Relaxed structures from a DFT study of interstitial C in MgF2 (P42/mnm)

They can include metastable forms and reference structures, such as a clean host or a free molecule. Learned potentials proposed many of the starting structures, and made any amorphous part.

A periodic cell (CF128Mg64, charge -1, atomic moments summing to 0.5 μB), relaxed in r2SCAN:
193
Lattice="-9.2388 -9.2388 0 9.2388 -9.2388 0 0 -9.2388 12.1788" pbc="T T T"
F -1.836 -14.938 0.002
F 1.379 -12.463 -0.001
F -6.049 -10.63 -0.001
F 5.977 -7.845 -0.001
F -5.862 -5.932 0.001
F -1.463 -1.499 0.001
Mg -2.34 -16.164 1.506
Mg 2.401 -16.1 1.498
F -5.532 -12.947 1.512
F -0.887 -12.948 1.527
F 3.733 -12.922 1.542
Mg -6.943 -11.568 1.521
Mg -2.298 -11.574 1.512
Mg 2.288 -11.57 1.522
F -3.703 -10.168 1.519
F 5.509 -10.163 1.531
F 0.906 -10.147 1.523
F -5.466 -8.312 1.542
F -0.911 -8.334 1.525
F 3.694 -8.337 1.522
Mg -2.312 -6.935 1.525
Mg 2.306 -6.931 1.524
F -3.664 -5.497 1.541
F 0.896 -5.545 1.522
F -0.923 -3.731 1.536
F -1.112 -17.715 1.586
F -3.811 -14.815 1.584
F 1.073 -14.6 1.63
Mg 6.917 -11.56 1.556
F -8.445 -10.332 1.594
Mg -0.008 -18.468 3.015
F -1.384 -15.264 3.018
F -3.226 -12.465 3.041
F -6.025 -10.642 3.038
F -1.402 -10.646 3.044
F 3.215 -10.63 3.044
Mg -4.613 -9.247 3.042
Mg -0.003 -9.247 3.048
Mg 4.614 -9.236 3.046
F 1.39 -7.845 3.046
F -3.264 -17.053 3.066
F 1.402 -17.064 3.053
F 3.277 -15.266 3.081
Mg -4.652 -13.851 3.055
Mg 4.629 -13.854 3.054
Mg 0.01 -13.834 3.054
F -7.813 -12.51 3.066
F 6.013 -12.463 3.072
F 1.382 -12.405 3.085
F 7.82 -10.664 3.088
F -3.206 -7.847 3.057
F -1.392 -6.033 3.054
F 3.184 -6.012 3.063
Mg -0.001 -4.63 3.051
Mg -2.31 -16.161 4.548
F 0.9 -19.385 4.559
F -0.919 -17.567 4.563
F 3.713 -17.574 4.568
Mg 2.306 -16.173 4.553
F -3.712 -14.758 4.569
F 0.918 -14.755 4.577
F 5.546 -14.761 4.58
F -0.921 -12.951 4.574
F 8.323 -12.959 4.575
F -5.535 -12.938 4.58
F 3.71 -12.941 4.575
Mg -2.315 -11.554 4.558
Mg 6.925 -11.552 4.587
Mg -6.942 -11.54 4.559
Mg 2.316 -11.53 4.576
F -3.708 -10.152 4.567
F 5.518 -10.152 4.575
F 0.912 -10.134 4.581
F -0.911 -8.332 4.573
F 3.693 -8.336 4.574
Mg -2.306 -6.931 4.578
Mg 2.297 -6.938 4.574
F 0.898 -5.544 4.578
F 1.394 -21.687 6.085
F -1.405 -19.879 6.101
Mg -4.619 -18.472 6.09
Mg -0.008 -18.475 6.072
Mg 4.62 -18.471 6.085
F -3.223 -17.073 6.08
F 1.393 -17.078 6.078
F 6.019 -17.074 6.097
F -6.02 -15.264 6.088
F -1.398 -15.259 6.075
F 3.218 -15.264 6.088
F 7.842 -15.261 6.1
Mg -9.237 -13.857 6.089
Mg -4.625 -13.861 6.088
Mg 0.002 -13.857 6.086
Mg 4.614 -13.863 6.087
F -3.227 -12.458 6.078
F 6.011 -12.459 6.098
F 1.396 -12.45 6.091
F -6.021 -10.63 6.076
F -1.404 -10.64 6.075
F 3.219 -10.632 6.099
Mg -0.007 -9.238 6.103
F 1.394 -7.84 6.096
F -0.923 -22.191 7.601
Mg -2.316 -20.793 7.618
Mg 2.315 -20.765 7.599
F -3.709 -19.392 7.608
F 0.911 -19.369 7.593
F -5.526 -17.575 7.607
F -0.913 -17.57 7.602
F 3.693 -17.574 7.601
Mg -6.932 -16.173 7.62
Mg -2.307 -16.167 7.598
Mg 2.296 -16.177 7.6
Mg 6.932 -16.162 7.629
F -8.32 -14.755 7.597
F -3.692 -14.758 7.595
F 0.896 -14.784 7.597
F 5.529 -14.759 7.606
F -0.916 -12.959 7.601
F -5.53 -12.938 7.6
F 3.705 -12.939 7.595
Mg -2.314 -11.551 7.589
Mg 2.299 -11.541 7.616
F -3.72 -10.151 7.6
F 0.903 -10.147 7.615
F -0.917 -8.329 7.613
Mg 0.013 -23.071 9.12
F -3.226 -21.706 9.134
F 1.38 -21.639 9.088
F -1.402 -19.884 9.132
F 3.214 -19.867 9.132
Mg -4.613 -18.486 9.134
Mg -0.004 -18.485 9.127
Mg 4.614 -18.474 9.129
F -7.837 -17.062 9.122
F -3.207 -17.085 9.117
F 1.39 -17.083 9.128
F 5.975 -17.052 9.11
F -5.959 -15.266 9.091
F -1.393 -15.27 9.122
F 3.185 -15.252 9.111
Mg -4.61 -13.85 9.121
Mg -0.001 -13.868 9.125
Mg 4.588 -13.852 9.12
F -3.226 -12.46 9.105
F 1.428 -12.511 9.11
F -1.416 -10.666 9.086
F 3.214 -10.642 9.139
F 7.858 -15.265 9.161
Mg -0.005 -9.231 9.161
F 1.084 -23.829 10.541
F -0.888 -22.189 10.649
F 3.732 -22.16 10.634
F 5.511 -19.401 10.644
F 8.122 -17.724 10.589
F -5.462 -17.55 10.633
F 5.431 -14.815 10.592
F -3.665 -14.735 10.634
F -0.922 -12.969 10.641
Mg -2.32 -11.557 10.62
F 0.795 -10.335 10.581
Mg -2.299 -20.813 10.663
Mg 2.287 -20.809 10.654
F -3.703 -19.407 10.656
F 0.906 -19.385 10.652
F -0.912 -17.571 10.65
F 3.695 -17.575 10.653
Mg -2.314 -16.173 10.65
Mg 2.306 -16.17 10.65
Mg 6.903 -16.165 10.674
Mg -6.832 -16.095 10.675
F 0.896 -14.784 10.653
F 3.708 -12.948 10.663
Mg 2.297 -11.57 10.655
C 1.233 -26.322 12.173
F 0.051 -25.346 12.16
Mg 0.013 -23.237 12.176
F -3.234 -21.699 12.177
F 6.027 -21.684 12.177
F -1.4 -19.881 12.176
F 3.205 -19.885 12.177
Mg -4.63 -18.479 12.177
Mg -0.004 -18.485 12.177
Mg 4.607 -18.494 12.177
F -3.208 -17.085 12.177
F 1.392 -17.082 12.177
F -1.398 -15.27 12.177
F 3.201 -15.26 12.176
Mg -0.012 -13.866 12.177
Mg 4.644 -13.893 12.177
Mg -4.564 -13.802 12.177
F 1.404 -12.5 12.178
Mg -0.093 -9.413 12.177

A periodic cell (CF128Mg64, charge +1, atomic moments summing to 0.7 μB), relaxed in r2SCAN:
193
Lattice="-9.2388 -9.2388 0 9.2388 -9.2388 0 0 -9.2388 12.1788" pbc="T T T"
F -1.354 -15.301 0.004
Mg -0.004 -13.842 0.011
F -3.226 -12.456 0
F 3.238 -10.67 0.005
F -1.401 -10.643 0.004
Mg -4.616 -9.237 0.018
Mg 0.001 -9.241 0.002
F -3.226 -7.838 0.004
F 1.401 -7.839 0.001
F -1.425 -6.014 0.004
F 3.24 -6.037 -0.001
Mg -4.632 -4.644 -0.001
Mg -0.014 -4.634 -0.001
F -3.26 -3.276 -0.001
F 1.362 -3.179 0.037
F -1.518 -1.534 0.001
C -7.31 -8.974 0.186
F 1.201 -16.955 0.344
F -8.149 -9.91 1.349
F -0.966 -17.666 1.485
Mg -2.316 -16.179 1.518
F -3.678 -14.781 1.51
F 0.964 -14.711 1.55
F -5.507 -13.04 1.54
F -0.923 -12.96 1.53
F 3.693 -12.991 1.538
Mg -6.817 -11.654 1.517
Mg 2.309 -11.556 1.532
Mg 6.871 -11.614 1.544
Mg -2.314 -11.545 1.522
F 0.916 -10.153 1.517
F 5.533 -10.166 1.528
F -3.714 -10.135 1.54
F -0.913 -8.331 1.517
F 3.727 -8.336 1.515
Mg -2.314 -6.936 1.533
Mg 2.319 -6.937 1.516
F -3.746 -5.551 1.544
F 0.932 -5.511 1.517
F -0.928 -3.725 1.521
F -5.417 -8.177 1.62
Mg 2.456 -15.971 1.693
F -3.201 -17.085 3.046
F -1.361 -15.3 3.031
F -3.225 -12.462 3.036
F -7.862 -12.39 3.003
F 3.239 -10.651 3.043
F -6.025 -10.614 3
F -1.405 -10.639 3.042
F 7.904 -10.648 3.001
Mg -0.001 -9.241 3.033
Mg 4.624 -9.241 3.046
F 1.4 -7.841 3.028
F -1.394 -6.004 3.037
F 3.242 -6.044 3.039
Mg 0.01 -4.615 3.04
Mg -0.031 -18.392 3.09
F 1.417 -17.022 3.05
Mg -4.589 -13.896 3.052
Mg -0.006 -13.843 3.064
Mg 4.661 -13.82 3.09
F 1.402 -12.454 3.062
F 6.037 -12.448 3.08
Mg -4.584 -9.224 3.08
F -3.184 -7.84 3.078
F 3.261 -15.179 3.207
F 0.922 -19.345 4.538
F -5.539 -12.949 4.538
F 0.914 -10.151 4.549
Mg 2.311 -6.94 4.545
F -0.911 -17.552 4.601
F 3.701 -17.564 4.581
Mg -2.31 -16.161 4.58
Mg 2.312 -16.157 4.646
F -3.695 -14.769 4.57
F 0.908 -14.768 4.581
F 5.568 -14.747 4.589
F -0.924 -12.955 4.571
F 3.738 -12.91 4.591
F 8.352 -12.938 4.561
Mg -2.316 -11.551 4.559
Mg -6.923 -11.529 4.559
Mg 2.317 -11.541 4.575
Mg 6.967 -11.533 4.581
F -3.72 -10.159 4.58
F 5.564 -10.14 4.558
F -0.898 -8.324 4.554
F 3.715 -8.34 4.564
Mg -2.284 -6.917 4.576
F 0.931 -5.514 4.553
F 1.4 -21.681 6.074
F -1.375 -19.87 6.096
F 3.212 -19.864 6.078
Mg -4.608 -18.482 6.085
Mg 0.012 -18.476 6.118
Mg 4.62 -18.468 6.101
F -3.216 -17.081 6.092
F 1.399 -17.078 6.119
F -6.021 -15.264 6.062
F -1.394 -15.258 6.093
F 3.231 -15.244 6.134
Mg -9.225 -13.854 6.086
Mg -4.63 -13.856 6.076
Mg 0 -13.853 6.099
Mg 4.638 -13.843 6.102
F -3.23 -12.461 6.072
F 1.404 -12.458 6.091
F 6.043 -12.445 6.094
F -1.406 -10.639 6.078
F 3.227 -10.63 6.093
Mg -0.004 -9.25 6.058
F 1.395 -7.852 6.061
F -3.212 -7.833 6.088
F -1.377 -6.015 6.091
F -0.897 -22.181 7.611
Mg -2.301 -20.785 7.62
Mg 2.312 -20.782 7.608
F -3.712 -19.396 7.613
F 0.918 -19.386 7.628
F -5.539 -17.581 7.608
F -0.907 -17.566 7.625
F 3.707 -17.568 7.622
Mg -6.941 -16.193 7.557
Mg -2.307 -16.168 7.612
Mg 2.312 -16.166 7.642
Mg 6.935 -16.162 7.602
F -8.327 -14.784 7.613
F -3.705 -14.769 7.589
F 0.902 -14.78 7.615
F 5.546 -14.756 7.617
F -5.533 -12.938 7.589
F -0.916 -12.948 7.615
F 3.73 -12.928 7.617
Mg -2.321 -11.552 7.586
Mg 2.318 -11.549 7.608
F -3.721 -10.156 7.606
F 0.914 -10.153 7.584
F -0.895 -8.318 7.586
F -6.002 -15.229 9.02
Mg -0.001 -23.091 9.128
F -3.219 -21.692 9.146
F 1.408 -21.711 9.133
F -1.395 -19.879 9.142
F 3.229 -19.891 9.138
Mg -4.615 -18.486 9.126
Mg 0 -18.477 9.148
Mg 4.623 -18.481 9.134
F -3.229 -17.078 9.126
F 6.025 -17.077 9.128
F -1.412 -15.26 9.144
F 3.231 -15.264 9.145
F 7.851 -15.254 9.129
Mg -4.613 -13.853 9.096
Mg -0.003 -13.874 9.13
Mg 4.621 -13.857 9.129
F -3.238 -12.483 9.099
F 1.406 -12.488 9.111
F -1.461 -10.633 9.123
Mg -0.014 -9.263 9.068
F -7.815 -17.091 9.17
F 1.397 -17.076 9.151
F 3.182 -10.616 9.17
Mg -6.824 -16.041 10.527
F 3.686 -22.232 10.646
F -5.516 -17.507 10.648
F 8.326 -17.536 10.59
Mg 6.916 -16.137 10.635
F -3.752 -14.801 10.642
F -0.925 -12.968 10.648
F 3.685 -12.996 10.649
Mg -2.374 -11.631 10.618
Mg 2.286 -11.598 10.643
F 0.708 -10.312 10.587
F 0.924 -24.036 10.673
F -0.909 -22.201 10.662
Mg -2.311 -20.781 10.66
Mg 2.311 -20.791 10.654
F -3.711 -19.366 10.657
F 0.914 -19.391 10.663
F 5.524 -19.416 10.655
F -0.915 -17.571 10.665
F 3.719 -17.576 10.661
Mg -2.318 -16.181 10.656
Mg 2.315 -16.173 10.664
F 0.919 -14.76 10.667
F 5.545 -14.757 10.653
Mg 8.893 -18.606 12.04
F 1.407 -21.706 12.177
F -5.85 -20.087 12.172
Mg 4.618 -18.494 12.176
F 6.061 -17.115 12.154
F -6.054 -15.293 12.176
Mg 4.636 -13.875 12.167

A periodic cell (CF128Mg64, charge +3, atomic moments summing to 0.7 μB), relaxed in r2SCAN:
193
Lattice="-9.2388 -9.2388 0 9.2388 -9.2388 0 0 -9.2388 12.1788" pbc="T T T"
F -1.358 -15.312 0.002
Mg -4.545 -13.926 0.001
Mg 0.019 -13.859 0.001
F -3.197 -12.486 0.002
F 1.416 -12.495 0.003
F 5.976 -12.496 0
F -5.99 -10.703 0
F -1.377 -10.676 0.002
F 3.259 -10.722 0.003
Mg -4.577 -9.259 0.003
Mg 0.019 -9.265 0.001
Mg 4.405 -9.21 0.002
Mg 7.202 -9.216 0.001
F 1.459 -7.876 0.002
F -3.242 -7.836 0.002
F 5.995 -7.754 0
F -6.086 -6.114 0.002
F -1.388 -6.051 0.002
F 3.299 -6.098 0.003
Mg -4.643 -4.679 0.003
Mg 0.027 -4.689 0.001
F 1.401 -3.187 0.001
F -1.292 -1.673 0.002
F -8.19 -9.942 1.111
F 5.785 -10.011 1.323
F -1.073 -17.638 1.509
F 0.921 -14.836 1.515
F -5.468 -13.055 1.506
F -0.902 -13.011 1.535
F 3.685 -13.031 1.527
Mg -6.774 -11.727 1.522
Mg -2.288 -11.568 1.526
Mg 2.312 -11.595 1.535
F -3.722 -10.174 1.523
F 0.955 -10.169 1.515
F -5.604 -8.362 1.488
F -0.9 -8.354 1.505
Mg -2.297 -6.955 1.521
Mg 2.322 -6.941 1.536
F -3.728 -5.554 1.531
F 0.978 -5.517 1.516
F -0.898 -3.809 1.523
Mg -2.278 -16.015 1.617
F -3.672 -14.749 1.553
Mg 6.935 -11.746 1.554
F 3.728 -8.36 1.57
Mg 2.424 -16.07 1.664
F 1.346 -17.103 2.981
F -3.214 -12.47 3.041
F -7.88 -12.395 2.977
F -1.377 -10.665 3.034
F 3.32 -10.678 3.001
F 7.884 -10.665 2.964
F -6.079 -10.629 2.976
Mg -4.617 -9.261 3.042
Mg 0.013 -9.253 3.022
F -3.248 -7.843 3.022
F 1.408 -7.842 3.036
F -1.384 -6.042 3.027
F 3.256 -6.043 3.042
F -3.19 -17.052 3.053
F -1.334 -15.283 3.119
Mg -4.601 -13.871 3.086
Mg 0.033 -13.852 3.08
Mg 4.634 -13.865 3.081
F 1.429 -12.477 3.055
F 5.989 -12.435 3.066
Mg 4.654 -9.219 3.088
Mg 0.025 -4.662 3.054
Mg -0.155 -18.367 3.17
F 3.251 -15.266 3.157
F 0.873 -19.347 4.529
F 3.673 -17.611 4.543
F -5.556 -12.932 4.544
F 8.343 -12.946 4.537
F -3.713 -10.169 4.549
F 0.945 -10.153 4.535
F -0.917 -8.352 4.533
Mg -2.306 -6.94 4.54
Mg 2.305 -16.199 4.632
Mg -2.335 -16.136 4.648
F -3.702 -14.753 4.585
F 0.932 -14.792 4.582
F 5.555 -14.754 4.574
F -0.898 -12.962 4.579
F 3.715 -12.943 4.578
Mg -2.296 -11.559 4.559
Mg 6.948 -11.562 4.596
Mg -6.957 -11.525 4.566
Mg 2.337 -11.543 4.57
F 5.585 -10.13 4.559
F 3.723 -8.346 4.579
Mg 2.323 -6.941 4.556
F 0.95 -5.515 4.561
F -0.97 -17.549 4.672
Mg 0.008 -9.259 6.029
F -1.385 -6.014 6.046
F 1.391 -21.672 6.083
F -1.379 -19.892 6.096
Mg -4.613 -18.488 6.113
F -3.247 -17.069 6.13
F 1.395 -17.101 6.115
F 5.996 -17.07 6.052
F -6.002 -15.272 6.071
F -1.386 -15.255 6.135
F 3.239 -15.277 6.111
Mg -9.228 -13.855 6.078
Mg 0.015 -13.861 6.103
Mg -4.629 -13.844 6.09
Mg 4.612 -13.848 6.091
F -3.218 -12.453 6.083
F 6.017 -12.451 6.099
F 1.394 -12.439 6.098
F -1.374 -10.657 6.086
F -6.018 -10.632 6.077
F 3.221 -10.634 6.103
Mg -4.605 -9.254 6.072
F 1.394 -7.86 6.067
Mg 0.004 -18.495 6.155
Mg -6.938 -16.193 7.55
Mg 6.91 -16.137 7.534
F -0.965 -8.311 7.513
F -0.901 -22.195 7.603
Mg -2.302 -20.793 7.623
Mg 2.337 -20.779 7.612
F -3.719 -19.404 7.636
F 0.943 -19.391 7.648
F -5.572 -17.608 7.64
F -0.918 -17.587 7.648
F 3.728 -17.59 7.604
Mg -2.309 -16.177 7.641
Mg 2.328 -16.187 7.626
F -8.312 -14.785 7.6
F -3.686 -14.751 7.607
F 0.953 -14.762 7.619
F 5.542 -14.754 7.596
F -0.889 -12.952 7.646
F -5.522 -12.939 7.603
F 3.686 -12.939 7.638
Mg -2.283 -11.568 7.586
Mg 2.287 -11.531 7.616
F -3.645 -10.135 7.622
F 0.879 -10.113 7.652
F -5.99 -15.261 9.025
Mg -0.149 -9.131 9.012
Mg 0.03 -23.084 9.103
F -3.216 -21.708 9.142
F 1.429 -21.714 9.127
F -1.382 -19.9 9.148
Mg -4.623 -18.496 9.141
Mg 4.662 -18.462 9.096
F 1.411 -17.084 9.145
F 6.053 -17.053 9.128
F 3.261 -15.287 9.14
F 7.907 -15.28 9.063
Mg -4.607 -13.86 9.101
Mg 0.029 -13.909 9.128
Mg 4.641 -13.874 9.097
F -3.245 -12.437 9.116
F 3.321 -19.916 9.181
Mg 0.009 -18.489 9.158
F -7.893 -17.101 9.199
F -3.253 -17.079 9.16
F -1.386 -15.282 9.155
F 1.364 -12.404 9.203
F -1.347 -10.669 9.217
F 3.159 -10.631 9.207
Mg -6.815 -16.069 10.517
F -0.904 -22.247 10.649
Mg 2.309 -20.828 10.648
F 3.734 -17.599 10.611
Mg 2.326 -16.183 10.647
Mg 6.963 -16.015 10.564
F 5.57 -14.749 10.629
Mg -2.3 -11.746 10.627
F 0.922 -24.072 10.671
F 3.683 -22.265 10.657
Mg -2.291 -20.804 10.656
F -3.726 -19.41 10.657
F 0.948 -19.404 10.665
F -5.607 -17.602 10.693
F -0.901 -17.591 10.677
F 8.167 -17.639 10.674
Mg -2.299 -16.193 10.662
F -3.728 -14.79 10.652
F 0.979 -14.762 10.667
F 3.77 -13.059 10.676
F -0.895 -13.049 10.659
Mg 2.466 -11.732 10.659
F 5.787 -19.251 10.855
F 1.045 -9.943 11.063
C -8.525 -18.52 12.177
F -7.95 -17.311 12.177

A periodic cell (CF128Mg64, charge +4), relaxed in r2SCAN:
193
Lattice="-9.2388 -9.2388 0 9.2388 -9.2388 0 0 -9.2388 12.1788" pbc="T T T"
F -1.455 -15.233 0.037
Mg -0.006 -13.861 0.014
F -7.791 -7.927 0.011
F 6.004 -7.818 0.035
F -6.005 -6.08 0.006
Mg -4.8 -8.863 0.073
F 1.373 -3.203 0.1
Mg -0.064 -18.402 0.233
F -6.186 -10.327 0.151
F -5.421 -12.79 1.282
F -3.889 -10.286 1.26
F -0.948 -8.302 1.43
F 0.866 -14.777 1.518
F -0.915 -12.93 1.515
F 3.705 -12.922 1.505
Mg -2.252 -11.534 1.542
Mg 2.289 -11.54 1.488
Mg 6.925 -11.541 1.515
F 0.857 -10.164 1.48
F 5.522 -10.15 1.508
F 3.698 -8.319 1.51
Mg 2.249 -6.955 1.503
Mg -2.303 -6.867 1.494
F 0.858 -5.56 1.508
F -3.74 -5.513 1.525
F -0.924 -3.678 1.549
F -0.937 -17.489 1.647
Mg -2.345 -16.169 1.595
Mg 2.277 -16.091 1.586
F -3.752 -14.807 1.596
Mg -7.128 -11.518 1.567
F -8.432 -10.112 1.651
F -5.539 -8.199 1.679
Mg -0.059 -9.191 2.926
Mg 4.6 -13.801 3.021
F 1.398 -12.488 2.997
F -3.264 -12.413 3.001
F -6.05 -10.662 3.03
F -1.486 -10.565 3.025
Mg 4.594 -9.262 3.001
F -3.224 -7.896 2.968
F 1.36 -7.828 3.022
F -1.444 -5.989 3.026
F 3.14 -5.911 2.972
Mg -0.019 -4.634 3.03
F -3.199 -17.144 3.121
F 1.375 -17.057 3.063
F -1.442 -15.219 3.062
F 3.158 -15.144 3.117
Mg -0.019 -13.861 3.059
Mg -4.648 -13.816 3.065
F -7.839 -12.499 3.091
F 5.992 -12.403 3.083
F 3.193 -10.656 3.058
F 7.771 -10.556 3.058
Mg -4.662 -9.257 3.09
Mg -0.041 -18.419 3.162
F 0.793 -10.119 4.441
F -0.96 -8.264 4.438
F 3.705 -8.194 4.399
F 5.499 -14.787 4.49
F -0.924 -12.91 4.543
Mg 2.115 -11.511 4.522
Mg 7.003 -11.526 4.539
Mg -2.354 -6.931 4.492
Mg 2.266 -6.867 4.501
F 0.869 -19.399 4.606
F 3.689 -17.556 4.583
Mg 2.255 -16.18 4.586
Mg -2.293 -16.102 4.593
F -3.744 -14.762 4.561
F 0.862 -14.788 4.576
F -5.543 -12.937 4.58
F 8.327 -12.935 4.57
Mg -6.953 -11.547 4.6
Mg -2.327 -11.547 4.571
F -3.731 -10.155 4.577
F 0.854 -5.555 4.574
F -0.928 -17.527 4.657
F 3.831 -12.782 4.796
F 5.359 -10.274 4.813
F 3.062 -10.321 5.931
Mg -0.082 -9.166 5.852
Mg -4.796 -18.09 6.009
F 1.384 -12.442 5.986
F 1.382 -21.717 6.11
F -1.443 -19.861 6.113
F 3.191 -19.864 6.109
Mg 0.005 -18.468 6.132
Mg 4.589 -18.477 6.105
F 1.397 -17.097 6.126
F 5.993 -17.054 6.053
F -3.23 -17.033 6.115
F -6.01 -15.333 6.079
F 3.181 -15.308 6.103
F -1.41 -15.18 6.118
F 7.778 -15.237 6.051
Mg 4.694 -14.205 6.107
Mg -4.628 -13.856 6.098
Mg 0.035 -13.794 6.093
F -3.204 -12.469 6.094
F 6.069 -12.518 6.124
F -1.352 -10.624 6.106
F 1.435 -7.935 6.078
Mg -0.011 -4.628 6.074
Mg 4.396 -11.563 6.262
F -0.861 -8.338 7.416
F -3.941 -19.565 7.548
F 3.934 -12.945 7.5
F -0.895 -22.238 7.643
Mg -2.17 -20.81 7.643
Mg 2.299 -20.795 7.623
F 0.857 -19.424 7.641
F -0.919 -17.545 7.62
F 3.756 -17.526 7.647
Mg -6.97 -16.159 7.606
Mg 2.288 -16.178 7.633
Mg 6.947 -16.199 7.565
Mg -2.288 -16.125 7.601
F -8.369 -14.833 7.58
F -3.748 -14.796 7.628
F 0.913 -14.741 7.649
F -5.542 -12.96 7.606
Mg -2.316 -11.56 7.605
F -3.687 -10.146 7.598
F -5.564 -17.569 7.706
F 5.571 -14.859 7.691
F -0.844 -12.88 7.673
F 1.161 -10.521 8.027
Mg 0.05 -23.157 9.133
F -3.177 -21.686 9.13
F 1.405 -21.74 9.134
F 3.214 -19.875 9.133
F -1.483 -19.782 9.132
Mg 4.638 -18.504 9.134
Mg -4.527 -18.407 9.13
Mg 0.004 -18.44 9.133
F -7.925 -17.185 9.13
F 6.236 -17.23 9.136
F -3.157 -17.127 9.13
F 1.4 -17.078 9.133
F 7.951 -15.424 9.133
F -6.094 -15.268 9.132
F -1.456 -15.259 9.134
F 3.202 -15.19 9.133
Mg -0.088 -13.956 9.133
Mg 4.643 -13.863 9.13
Mg -4.644 -13.85 9.133
F -3.196 -12.455 9.134
F 1.592 -12.373 9.107
C 1.736 -11.064 9.105
F 3.046 -10.782 9.096
F -1.348 -10.555 9.131
Mg -0.389 -8.891 9.132
F 1.177 -10.52 10.191
F -0.893 -22.236 10.622
Mg -2.173 -20.816 10.618
Mg 2.3 -20.791 10.644
F 0.851 -19.427 10.625
F -5.566 -17.569 10.554
F -0.928 -17.549 10.645
F 3.758 -17.524 10.622
Mg 2.284 -16.181 10.633
F 5.572 -14.86 10.574
F -3.749 -14.792 10.638
F 0.912 -14.743 10.618
F -0.843 -12.882 10.591
F 0.871 -24.068 10.686
F 3.701 -22.192 10.658
F -3.952 -19.573 10.706
F 5.557 -19.383 10.668
Mg -6.965 -16.154 10.66
Mg 6.954 -16.197 10.702
Mg -2.294 -16.127 10.664
Mg -2.309 -11.556 10.659
F 8.389 -17.574 10.85
F 3.922 -12.956 10.757
Mg -4.857 -20.81 11.992
F -3.181 -21.77 12.131
F -1.456 -19.867 12.15
Mg -0.008 -18.474 12.132
F 1.388 -17.103 12.14
F -3.242 -17.03 12.148
F -1.416 -15.185 12.149
Mg 4.618 -23.085 12.167
F 1.388 -21.712 12.157
F 3.191 -19.857 12.157
Mg 4.594 -18.478 12.164
F 3.175 -15.314 12.166
Mg 4.692 -14.213 12.158
Mg 0.029 -13.799 12.174
F -3.192 -12.463 12.172
F -1.333 -10.623 12.159

A periodic cell (CF52Mg26, charge +4), relaxed in r2SCAN:
79
Lattice="9.2388 0 -3.0447 0 4.6194 -9.1341 4.6194 9.2388 0" pbc="T T T"
F 10.128 12.923 -11.067
F 8.365 5.446 -10.662
F 10.144 8.425 -10.74
F 8.289 10.192 -10.699
Mg 7.052 6.828 -10.632
Mg 12.118 11.517 -10.427
F 10.715 10.744 -9.296
F 6.023 5.914 -9.2
F 3.189 7.779 -9.168
F 7.813 7.874 -9.178
Mg 9.281 9.286 -9.175
F 7.742 12.508 -9.232
Mg 4.437 4.746 -9.051
Mg 9.285 4.68 -9.094
F 1.367 5.99 -9.092
F 10.604 6.076 -9.147
Mg 4.707 8.985 -9.136
F 6.002 10.471 -9.091
Mg 4.648 13.828 -9.139
F 7.836 3.368 -8.969
F 5.374 3.644 -7.66
Mg 6.964 6.863 -7.655
F 3.778 9.948 -7.684
F 12.974 10.203 -7.683
F 8.343 10.261 -7.738
F 8.416 5.624 -7.58
Mg 2.274 6.984 -7.592
Mg 11.47 6.973 -7.645
F 5.536 8.153 -7.585
F 10.083 8.389 -7.59
Mg 6.887 11.541 -7.635
Mg 11.479 11.566 -7.582
F 5.378 12.796 -7.605
F 3.616 5.559 -7.545
F 6.006 5.85 -6.171
Mg 9.053 9.381 -6.204
F 3.099 3.211 -6.088
F 7.793 3.268 -6.072
Mg 4.513 4.552 -6.11
Mg 9.224 4.686 -6.072
F 3.177 7.863 -6.07
Mg 4.648 9.121 -6.087
F 6.004 10.546 -6.15
F 10.63 10.563 -6.052
F 7.831 7.847 -6.037
F 10.687 6.121 -5.946
Mg 6.778 6.807 -4.739
Mg 11.98 6.893 -4.737
Mg 7.033 2.238 -4.624
Mg 2.097 2.304 -4.643
F 3.719 5.559 -4.56
F 13.003 10.094 -4.58
F 8.316 10.264 -4.57
F 0.901 3.785 -4.517
F 10.107 3.812 -4.51
F 8.288 5.581 -4.528
F 5.595 8.313 -4.531
F 5.349 3.436 -4.433
F 10.127 8.297 -4.15
F 3.24 7.921 -3.159
F 6.23 1.246 -3.074
Mg 4.514 1.898 -3.06
F 7.753 3.164 -3.059
Mg 4.627 4.709 -3.096
F 6.086 6.029 -3.07
Mg 4.629 9.29 -3.105
F 1.381 1.423 -3.035
F 3.148 3.228 -3.04
Mg 9.037 4.502 -3.042
F 10.168 6.458 -3.042
C 9.667 7.728 -3.035
F 12.424 7.702 -3.042
F 8.345 7.764 -3.039
F 5.398 3.398 -1.722
F 3.704 1.012 -1.557
F 5.461 8.222 -1.565
Mg 2.12 2.328 -1.458
F 3.858 5.425 -1.482
Mg 6.771 6.798 -1.403
